Relaxed structures: Ga7N2P4As

In Ga7N2P4As, every Ga atom was replaced by B, Al or In. Each began in the structure of Ga7N2P4As, and the atoms and the lattice relaxed within its symmetry.

Ga7N2P4As (R3m), relaxed in r2SCAN+rVV10:
{"group": "R3m", "cell": {"a": 3.691, "c": 63.427}, "sites": [["As", "3a", 0, 0, 0.6821], ["Ga", "3a", 0, 0, 0.1432], ["Ga", "3a", 0, 0, 0.283], ["Ga", "3a", 0, 0, 0.426], ["Ga", "3a", 0, 0, 0.5658], ["Ga", "3a", 0, 0, 0.7204], ["Ga", "3a", 0, 0, 0.8602], ["Ga", "3a", 0, 0, 0.9999], ["N", "3a", 0, 0, 0.3952], ["N", "3a", 0, 0, 0.5351], ["P", "3a", 0, 0, 0.1064], ["P", "3a", 0, 0, 0.2463], ["P", "3a", 0, 0, 0.8232], ["P", "3a", 0, 0, 0.9633]]}

Ga7N2P4As (R3m), relaxed in HSE06:
{"group": "R3m", "cell": {"a": 3.707, "c": 63.703}, "sites": [["As", "3a", 0, 0, 0.318], ["Ga", "3a", 0, 0, 0.1398], ["Ga", "3a", 0, 0, 0.2797], ["Ga", "3a", 0, 0, 0.4342], ["Ga", "3a", 0, 0, 0.5741], ["Ga", "3a", 0, 0, 0.7169], ["Ga", "3a", 0, 0, 0.8568], ["Ga", "3a", 0, 0, 0], ["N", "3a", 0, 0, 0.4648], ["N", "3a", 0, 0, 0.6048], ["P", "3a", 0, 0, 0.0367], ["P", "3a", 0, 0, 0.1767], ["P", "3a", 0, 0, 0.7537], ["P", "3a", 0, 0, 0.8937]]}

B7N2P4As (R3m), unstable to distortion according to a learned potential, relaxed in PBEsol:
{"group": "R3m", "cell": {"a": 3.073, "c": 52.661}, "sites": [["As", "3a", 0, 0, 0.3188], ["B", "3a", 0, 0, 0.0005], ["B", "3a", 0, 0, 0.14], ["B", "3a", 0, 0, 0.2799], ["B", "3a", 0, 0, 0.4342], ["B", "3a", 0, 0, 0.574], ["B", "3a", 0, 0, 0.7167], ["B", "3a", 0, 0, 0.8566], ["N", "3a", 0, 0, 0.4641], ["N", "3a", 0, 0, 0.6039], ["P", "3a", 0, 0, 0.0371], ["P", "3a", 0, 0, 0.177], ["P", "3a", 0, 0, 0.7537], ["P", "3a", 0, 0, 0.8935]]}

B7N2P4As (R3m), unstable to distortion according to a learned potential, relaxed in r2SCAN+rVV10:
{"group": "R3m", "cell": {"a": 3.083, "c": 52.697}, "sites": [["As", "3a", 0, 0, 0.6811], ["B", "3a", 0, 0, 0.1435], ["B", "3a", 0, 0, 0.2834], ["B", "3a", 0, 0, 0.4261], ["B", "3a", 0, 0, 0.566], ["B", "3a", 0, 0, 0.7199], ["B", "3a", 0, 0, 0.8598], ["B", "3a", 0, 0, 0.9996], ["N", "3a", 0, 0, 0.3961], ["N", "3a", 0, 0, 0.536], ["P", "3a", 0, 0, 0.1064], ["P", "3a", 0, 0, 0.2464], ["P", "3a", 0, 0, 0.8229], ["P", "3a", 0, 0, 0.9629]]}

B7N2P4As (R3m), unstable to distortion according to a learned potential, relaxed in HSE06:
{"group": "R3m", "cell": {"a": 3.074, "c": 52.637}, "sites": [["As", "3a", 0, 0, 0.6811], ["B", "3a", 0, 0, 0.1435], ["B", "3a", 0, 0, 0.2833], ["B", "3a", 0, 0, 0.426], ["B", "3a", 0, 0, 0.5658], ["B", "3a", 0, 0, 0.7201], ["B", "3a", 0, 0, 0.86], ["B", "3a", 0, 0, 0.9996], ["N", "3a", 0, 0, 0.3961], ["N", "3a", 0, 0, 0.5359], ["P", "3a", 0, 0, 0.1064], ["P", "3a", 0, 0, 0.2463], ["P", "3a", 0, 0, 0.823], ["P", "3a", 0, 0, 0.9629]]}

Al7N2P4As (R3m), relaxed in r2SCAN+rVV10:
{"group": "R3m", "cell": {"a": 3.67, "c": 63.574}, "sites": [["Al", "3a", 0, 0, 0.0005], ["Al", "3a", 0, 0, 0.1431], ["Al", "3a", 0, 0, 0.2828], ["Al", "3a", 0, 0, 0.425], ["Al", "3a", 0, 0, 0.5647], ["Al", "3a", 0, 0, 0.7208], ["Al", "3a", 0, 0, 0.8606], ["As", "3a", 0, 0, 0.6829], ["N", "3a", 0, 0, 0.3953], ["N", "3a", 0, 0, 0.5351], ["P", "3a", 0, 0, 0.1061], ["P", "3a", 0, 0, 0.2459], ["P", "3a", 0, 0, 0.8237], ["P", "3a", 0, 0, 0.9636]]}

Al7N2P4As (R3m), relaxed in HSE06:
{"group": "R3m", "cell": {"a": 3.672, "c": 63.655}, "sites": [["Al", "3a", 0, 0, 0.1394], ["Al", "3a", 0, 0, 0.2791], ["Al", "3a", 0, 0, 0.4353], ["Al", "3a", 0, 0, 0.575], ["Al", "3a", 0, 0, 0.7172], ["Al", "3a", 0, 0, 0.8569], ["Al", "3a", 0, 0, 0.9995], ["As", "3a", 0, 0, 0.3171], ["N", "3a", 0, 0, 0.4649], ["N", "3a", 0, 0, 0.6046], ["P", "3a", 0, 0, 0.0365], ["P", "3a", 0, 0, 0.1762], ["P", "3a", 0, 0, 0.7542], ["P", "3a", 0, 0, 0.8939]]}

In7N2P4As (R3m), relaxed in r2SCAN+rVV10:
{"group": "R3m", "cell": {"a": 3.997, "c": 69.187}, "sites": [["As", "3a", 0, 0, 0.6824], ["In", "3a", 0, 0, 0.1431], ["In", "3a", 0, 0, 0.2829], ["In", "3a", 0, 0, 0.426], ["In", "3a", 0, 0, 0.5659], ["In", "3a", 0, 0, 0.7204], ["In", "3a", 0, 0, 0.8602], ["In", "3a", 0, 0, 0.9999], ["N", "3a", 0, 0, 0.3946], ["N", "3a", 0, 0, 0.5346], ["P", "3a", 0, 0, 0.1065], ["P", "3a", 0, 0, 0.2465], ["P", "3a", 0, 0, 0.8234], ["P", "3a", 0, 0, 0.9635]]}

In7N2P4As (R3m), relaxed in HSE06:
{"group": "R3m", "cell": {"a": 4.007, "c": 69.323}, "sites": [["As", "3a", 0, 0, 0.6823], ["In", "3a", 0, 0, 0.1431], ["In", "3a", 0, 0, 0.2829], ["In", "3a", 0, 0, 0.4261], ["In", "3a", 0, 0, 0.5659], ["In", "3a", 0, 0, 0.7204], ["In", "3a", 0, 0, 0.8601], ["In", "3a", 0, 0, 0.9999], ["N", "3a", 0, 0, 0.3948], ["N", "3a", 0, 0, 0.5347], ["P", "3a", 0, 0, 0.1065], ["P", "3a", 0, 0, 0.2465], ["P", "3a", 0, 0, 0.8234], ["P", "3a", 0, 0, 0.9634]]}

Al7N2P4As (R3m), held on the lattice of Ga7N2P4As, relaxed in r2SCAN+rVV10:
{"group": "R3m", "cell": {"a": 3.691, "c": 63.427}, "sites": [["Al", "3a", 0, 0, 0.0006], ["Al", "3a", 0, 0, 0.1431], ["Al", "3a", 0, 0, 0.2829], ["Al", "3a", 0, 0, 0.4251], ["Al", "3a", 0, 0, 0.5648], ["Al", "3a", 0, 0, 0.7208], ["Al", "3a", 0, 0, 0.8606], ["As", "3a", 0, 0, 0.6828], ["N", "3a", 0, 0, 0.3953], ["N", "3a", 0, 0, 0.5351], ["P", "3a", 0, 0, 0.106], ["P", "3a", 0, 0, 0.2458], ["P", "3a", 0, 0, 0.8237], ["P", "3a", 0, 0, 0.9635]]}

Al7N2P4As (R3m), held on the lattice of Ga7N2P4As, relaxed in HSE06:
{"group": "R3m", "cell": {"a": 3.707, "c": 63.704}, "sites": [["Al", "3a", 0, 0, 0.0005], ["Al", "3a", 0, 0, 0.1432], ["Al", "3a", 0, 0, 0.2828], ["Al", "3a", 0, 0, 0.4251], ["Al", "3a", 0, 0, 0.5648], ["Al", "3a", 0, 0, 0.7209], ["Al", "3a", 0, 0, 0.8606], ["As", "3a", 0, 0, 0.6828], ["N", "3a", 0, 0, 0.3954], ["N", "3a", 0, 0, 0.5351], ["P", "3a", 0, 0, 0.106], ["P", "3a", 0, 0, 0.2457], ["P", "3a", 0, 0, 0.8237], ["P", "3a", 0, 0, 0.9634]]}
